Cs3LaBr6 (Fm-3m)

Cs3LaBr6 was derived from Cs3ErCl6 (Fm-3m) by replacing Cl by Br, then replacing Er by La.

How was it computed?
We optimised the atoms and lattice with plane-wave PBEsol in VASP, keeping the symmetry. For comparison we relaxed it with the machine-learned potential SevenNet-l3i5.

Computing times, on virtual CPUs of a shared server
Method | k-points | One run
PBEsol (VASP) | 4×4×4 | 46 s on 8 CPUs
r2SCAN (VASP) | 4×4×4 | 9.2 min on 1 CPU
SevenNet-l3i5 | n/a | under 1 s on 1 CPU
One run is the wall time to compute the 10-atom cell from scratch, at fixed geometry with those k-points, plus any analysis of its bands, orbitals and charges, which differs between methods.

A machine-learned potential finds that this structure, once disturbed, distorts and gains at least 50 meV per atom. The formation energy's elemental references include the Br2 molecule.

Where are the atoms?
The crystal is cubic (Fm-3m). Its primitive cell in POSCAR format:
Cs3LaBr6
1.0
0 6.2361 6.2361
6.2361 0 6.2361
6.2361 6.2361 0
Br Cs La
6 3 1
Direct
0.7683 0.2317 0.2317
0.2317 0.2317 0.7683
0.2317 0.7683 0.7683
0.2317 0.7683 0.2317
0.7683 0.2317 0.7683
0.7683 0.7683 0.2317
0.75 0.75 0.75
0.25 0.25 0.25
0.5 0.5 0.5
0 0 0

La has 6 Br at 2.89 Å.

What is known of its stability?
At 0 K, SevenNet-l3i5 finds it unstable, with imaginary vibration at the zone centre (down to 41i cm⁻¹).

What does the calculation predict?
Property | PBEsol | SevenNet-l3i5
Band gap (eV) | 4.06 | n/a
Formation energy (eV/atom) | −1.963 | −1.961
Volume per atom (Å³) | 48.50 | 51.36

In PBEsol the gap is direct; the valence edge is mainly Br p; the conduction edge is mainly Br s and Cs s.